Relaxed structures: NiGe

Films of NiGe with (100) faces were cut to different thicknesses. Each has the bulk's composition, and bare surfaces. The in-plane lattice was held at the bulk's, and all atoms relaxed.

The (100) surface of NiGe (Pnma), 13.5 Å film, relaxed in PBE:
20
Lattice="3.4854 0 0 0 5.8415 0 0 0 25.835" pbc="T T F"
Ge 2.614 5.252 6.569
Ni 2.614 1.744 7.563
Ni 0.871 3.915 7.571
Ge 0.871 0.492 8.464
Ge 2.614 3.44 9.179
Ni 2.614 1.1 10.209
Ni 0.871 4.762 10.27
Ge 0.871 2.433 11.219
Ge 2.614 5.325 11.915
Ni 2.614 1.822 12.856
Ni 0.871 4.02 12.979
Ge 0.871 0.516 13.92
Ge 2.614 3.409 14.616
Ni 2.614 1.08 15.565
Ni 0.871 4.742 15.626
Ge 0.871 2.402 16.656
Ge 2.614 5.35 17.371
Ni 2.614 1.926 18.264
Ni 0.871 4.097 18.272
Ge 0.871 0.59 19.266
